Relaxed structures: Cd4HgS4Te

Biaxial strain was applied to Cd4HgS4Te in the (001) plane. Positive strain is tensile. Indices refer to the conventional cell of the ordered crystal (Cm). The atoms and the rest of the lattice relaxed, so that the only stress is the imposed one.

Cd4HgS4Te (Cm), relaxed in PBEsol (VASP):
{"group": "Cm", "cell": {"a": 13.992, "b": 4.233, "c": 10.334, "beta": 119.8}, "sites": [["Cd", "2a", 0.1068, 0.5, 0.4261], ["Cd", "2a", 0.1953, 0, 0.8051], ["Cd", "2a", 0.3191, 0.5, 0.2047], ["Cd", "2a", 0.3948, 0, 0.5925], ["Hg", "2a", 0.4848, 0.5, 0.9723], ["S", "2a", 0.2042, 0, 0.5649], ["S", "2a", 0.2926, 0.5, 0.9438], ["S", "2a", 0.4059, 0, 0.3543], ["S", "2a", 0.4927, 0.5, 0.7319], ["Te", "2a", 0.1037, 0.5, 0.1543]]}

Cd4HgS4Te (Cm), -1.6% biaxial strain in the (001) plane, relaxed in HSE06 (VASP):
{"group": "Cm", "cell": {"a": 13.9, "b": 4.202, "c": 10.48, "beta": 118.14}, "sites": [["Cd", "2a", 0.1045, 0.5, 0.4071], ["Cd", "2a", 0.1815, 0, 0.7965], ["Cd", "2a", 0.3031, 0.5, 0.1948], ["Cd", "2a", 0.394, 0, 0.5757], ["Hg", "2a", 0.0132, 0, 0.0276], ["S", "2a", 0.0066, 0, 0.2662], ["S", "2a", 0.0954, 0.5, 0.6454], ["S", "2a", 0.2068, 0, 0.0546], ["S", "2a", 0.297, 0.5, 0.4357], ["Te", "2a", 0.3979, 0, 0.8463]]}

Cd4HgS4Te (Cm), -1.6% biaxial strain in the (001) plane, relaxed in PBEsol (VASP):
{"group": "Cm", "cell": {"a": 13.768, "b": 4.165, "c": 10.386, "beta": 118.19}, "sites": [["Cd", "2a", 0.1067, 0.5, 0.4253], ["Cd", "2a", 0.1968, 0, 0.8057], ["Cd", "2a", 0.319, 0.5, 0.2039], ["Cd", "2a", 0.3952, 0, 0.5919], ["Hg", "2a", 0.4861, 0.5, 0.9708], ["S", "2a", 0.2033, 0, 0.5653], ["S", "2a", 0.2927, 0.5, 0.9457], ["S", "2a", 0.4048, 0, 0.3544], ["S", "2a", 0.4931, 0.5, 0.7323], ["Te", "2a", 0.1024, 0.5, 0.1547]]}

Cd4HgS4Te (Cm), -1.6% biaxial strain in the (001) plane, relaxed in r2SCAN (VASP):
{"group": "Cm", "cell": {"a": 13.894, "b": 4.205, "c": 10.476, "beta": 118.26}, "sites": [["Cd", "2a", 0.1065, 0.5, 0.4256], ["Cd", "2a", 0.1967, 0, 0.8059], ["Cd", "2a", 0.3191, 0.5, 0.2035], ["Cd", "2a", 0.395, 0, 0.5919], ["Hg", "2a", 0.4868, 0.5, 0.9712], ["S", "2a", 0.2032, 0, 0.5654], ["S", "2a", 0.2926, 0.5, 0.9453], ["S", "2a", 0.4047, 0, 0.3545], ["S", "2a", 0.4929, 0.5, 0.732], ["Te", "2a", 0.1024, 0.5, 0.1547]]}

Cd4HgS4Te (Cm), -0.8% biaxial strain in the (001) plane, relaxed in HSE06 (VASP):
{"group": "Cm", "cell": {"a": 14.012, "b": 4.236, "c": 10.456, "beta": 118.91}, "sites": [["Cd", "2a", 0.1047, 0.5, 0.4068], ["Cd", "2a", 0.1814, 0, 0.7961], ["Cd", "2a", 0.3038, 0.5, 0.195], ["Cd", "2a", 0.394, 0, 0.5753], ["Hg", "2a", 0.0138, 0, 0.027], ["S", "2a", 0.0067, 0, 0.2664], ["S", "2a", 0.0949, 0.5, 0.6455], ["S", "2a", 0.2068, 0, 0.0554], ["S", "2a", 0.2966, 0.5, 0.436], ["Te", "2a", 0.3974, 0, 0.8465]]}

Cd4HgS4Te (Cm), -0.8% biaxial strain in the (001) plane, relaxed in PBEsol (VASP):
{"group": "Cm", "cell": {"a": 13.88, "b": 4.199, "c": 10.359, "beta": 118.98}, "sites": [["Cd", "2a", 0.1067, 0.5, 0.4257], ["Cd", "2a", 0.196, 0, 0.8054], ["Cd", "2a", 0.319, 0.5, 0.2043], ["Cd", "2a", 0.395, 0, 0.5922], ["Hg", "2a", 0.4854, 0.5, 0.9716], ["S", "2a", 0.2038, 0, 0.5651], ["S", "2a", 0.2926, 0.5, 0.9447], ["S", "2a", 0.4054, 0, 0.3543], ["S", "2a", 0.4929, 0.5, 0.7321], ["Te", "2a", 0.1031, 0.5, 0.1545]]}

Cd4HgS4Te (Cm), -0.8% biaxial strain in the (001) plane, relaxed in r2SCAN (VASP):
{"group": "Cm", "cell": {"a": 14.006, "b": 4.239, "c": 10.45, "beta": 119.08}, "sites": [["Cd", "2a", 0.1052, 0.5, 0.4078], ["Cd", "2a", 0.1808, 0, 0.796], ["Cd", "2a", 0.304, 0.5, 0.1944], ["Cd", "2a", 0.3934, 0, 0.574], ["Hg", "2a", 0.014, 0, 0.0282], ["S", "2a", 0.0072, 0, 0.2683], ["S", "2a", 0.0947, 0.5, 0.6456], ["S", "2a", 0.2075, 0, 0.0555], ["S", "2a", 0.2963, 0.5, 0.4348], ["Te", "2a", 0.3969, 0, 0.8455]]}

Cd4HgS4Te (Cm), +0.8% biaxial strain in the (001) plane, relaxed in HSE06 (VASP):
{"group": "Cm", "cell": {"a": 14.238, "b": 4.304, "c": 10.415, "beta": 120.51}, "sites": [["Cd", "2a", 0.1049, 0.5, 0.4063], ["Cd", "2a", 0.1814, 0, 0.7953], ["Cd", "2a", 0.3049, 0.5, 0.1956], ["Cd", "2a", 0.3938, 0, 0.5745], ["Hg", "2a", 0.0149, 0, 0.0257], ["S", "2a", 0.0069, 0, 0.2668], ["S", "2a", 0.0939, 0.5, 0.6456], ["S", "2a", 0.2069, 0, 0.0569], ["S", "2a", 0.2959, 0.5, 0.4364], ["Te", "2a", 0.3964, 0, 0.8468]]}

Cd4HgS4Te (Cm), +0.8% biaxial strain in the (001) plane, relaxed in PBEsol (VASP):
{"group": "Cm", "cell": {"a": 14.104, "b": 4.267, "c": 10.313, "beta": 120.66}, "sites": [["Cd", "2a", 0.1069, 0.5, 0.4266], ["Cd", "2a", 0.1947, 0, 0.8048], ["Cd", "2a", 0.3191, 0.5, 0.2051], ["Cd", "2a", 0.3946, 0, 0.5927], ["Hg", "2a", 0.4842, 0.5, 0.9729], ["S", "2a", 0.2046, 0, 0.5647], ["S", "2a", 0.2925, 0.5, 0.9429], ["S", "2a", 0.4065, 0, 0.3543], ["S", "2a", 0.4926, 0.5, 0.7317], ["Te", "2a", 0.1043, 0.5, 0.1542]]}

Cd4HgS4Te (Cm), +0.8% biaxial strain in the (001) plane, relaxed in r2SCAN (VASP):
{"group": "Cm", "cell": {"a": 14.233, "b": 4.308, "c": 10.404, "beta": 120.77}, "sites": [["Cd", "2a", 0.107, 0.5, 0.4269], ["Cd", "2a", 0.1946, 0, 0.805], ["Cd", "2a", 0.3194, 0.5, 0.2051], ["Cd", "2a", 0.3945, 0, 0.5926], ["Hg", "2a", 0.4846, 0.5, 0.9731], ["S", "2a", 0.2046, 0, 0.5649], ["S", "2a", 0.2922, 0.5, 0.9427], ["S", "2a", 0.4065, 0, 0.3544], ["S", "2a", 0.4924, 0.5, 0.7312], ["Te", "2a", 0.1042, 0.5, 0.1541]]}

Cd4HgS4Te (Cm), +1.6% biaxial strain in the (001) plane, relaxed in HSE06 (VASP):
{"group": "Cm", "cell": {"a": 14.352, "b": 4.339, "c": 10.399, "beta": 121.33}, "sites": [["Cd", "2a", 0.1063, 0.5, 0.4259], ["Cd", "2a", 0.1945, 0, 0.804], ["Cd", "2a", 0.3186, 0.5, 0.2051], ["Cd", "2a", 0.395, 0, 0.594], ["Hg", "2a", 0.4846, 0.5, 0.9749], ["S", "2a", 0.2045, 0, 0.5635], ["S", "2a", 0.2929, 0.5, 0.9423], ["S", "2a", 0.4066, 0, 0.3544], ["S", "2a", 0.4929, 0.5, 0.7329], ["Te", "2a", 0.1041, 0.5, 0.153]]}

Cd4HgS4Te (Cm), +1.6% biaxial strain in the (001) plane, relaxed in PBEsol (VASP):
{"group": "Cm", "cell": {"a": 14.216, "b": 4.3, "c": 10.294, "beta": 121.53}, "sites": [["Cd", "2a", 0.107, 0.5, 0.427], ["Cd", "2a", 0.194, 0, 0.8044], ["Cd", "2a", 0.3192, 0.5, 0.2055], ["Cd", "2a", 0.3945, 0, 0.593], ["Hg", "2a", 0.4837, 0.5, 0.9735], ["S", "2a", 0.2051, 0, 0.5646], ["S", "2a", 0.2924, 0.5, 0.942], ["S", "2a", 0.4069, 0, 0.3544], ["S", "2a", 0.4924, 0.5, 0.7315], ["Te", "2a", 0.1048, 0.5, 0.1541]]}

Cd4HgS4Te (Cm), +1.6% biaxial strain in the (001) plane, relaxed in r2SCAN (VASP):
{"group": "Cm", "cell": {"a": 14.346, "b": 4.342, "c": 10.385, "beta": 121.66}, "sites": [["Cd", "2a", 0.1072, 0.5, 0.4273], ["Cd", "2a", 0.1939, 0, 0.8045], ["Cd", "2a", 0.3195, 0.5, 0.2056], ["Cd", "2a", 0.3943, 0, 0.5929], ["Hg", "2a", 0.4839, 0.5, 0.9737], ["S", "2a", 0.2051, 0, 0.5648], ["S", "2a", 0.292, 0.5, 0.9419], ["S", "2a", 0.4071, 0, 0.3544], ["S", "2a", 0.4922, 0.5, 0.7309], ["Te", "2a", 0.1048, 0.5, 0.1539]]}

Cd4HgS4Te (Cm), +1.6% biaxial strain in the (001) plane, other dimensions held, relaxed in HSE06 (VASP):
{"group": "Cm", "cell": {"a": 14.351, "b": 4.339, "c": 10.477, "beta": 120.1}, "sites": [["Cd", "2a", 0.1044, 0.5, 0.4053], ["Cd", "2a", 0.1818, 0, 0.7953], ["Cd", "2a", 0.3046, 0.5, 0.196], ["Cd", "2a", 0.3943, 0, 0.5749], ["Hg", "2a", 0.0146, 0, 0.0246], ["S", "2a", 0.0066, 0, 0.2663], ["S", "2a", 0.094, 0.5, 0.6457], ["S", "2a", 0.2068, 0, 0.057], ["S", "2a", 0.2961, 0.5, 0.4373], ["Te", "2a", 0.3968, 0, 0.8476]]}

Cd4HgS4Te (Cm), +1.6% biaxial strain in the (001) plane, other dimensions held, relaxed in PBEsol (VASP):
{"group": "Cm", "cell": {"a": 14.216, "b": 4.3, "c": 10.375, "beta": 120.2}, "sites": [["Cd", "2a", 0.1063, 0.5, 0.4259], ["Cd", "2a", 0.195, 0, 0.8043], ["Cd", "2a", 0.3187, 0.5, 0.2053], ["Cd", "2a", 0.3952, 0, 0.594], ["Hg", "2a", 0.4845, 0.5, 0.9741], ["S", "2a", 0.2043, 0, 0.5635], ["S", "2a", 0.2926, 0.5, 0.9429], ["S", "2a", 0.4064, 0, 0.3543], ["S", "2a", 0.4931, 0.5, 0.7324], ["Te", "2a", 0.1039, 0.5, 0.1533]]}

Cd4HgS4Te (Cm), +1.6% biaxial strain in the (001) plane, other dimensions held, relaxed in r2SCAN (VASP):
{"group": "Cm", "cell": {"a": 14.345, "b": 4.342, "c": 10.468, "beta": 120.3}, "sites": [["Cd", "2a", 0.1064, 0.5, 0.4264], ["Cd", "2a", 0.1949, 0, 0.8045], ["Cd", "2a", 0.3189, 0.5, 0.2051], ["Cd", "2a", 0.3951, 0, 0.5939], ["Hg", "2a", 0.4849, 0.5, 0.9743], ["S", "2a", 0.2043, 0, 0.5637], ["S", "2a", 0.2923, 0.5, 0.9426], ["S", "2a", 0.4064, 0, 0.3543], ["S", "2a", 0.4929, 0.5, 0.7319], ["Te", "2a", 0.1038, 0.5, 0.1534]]}
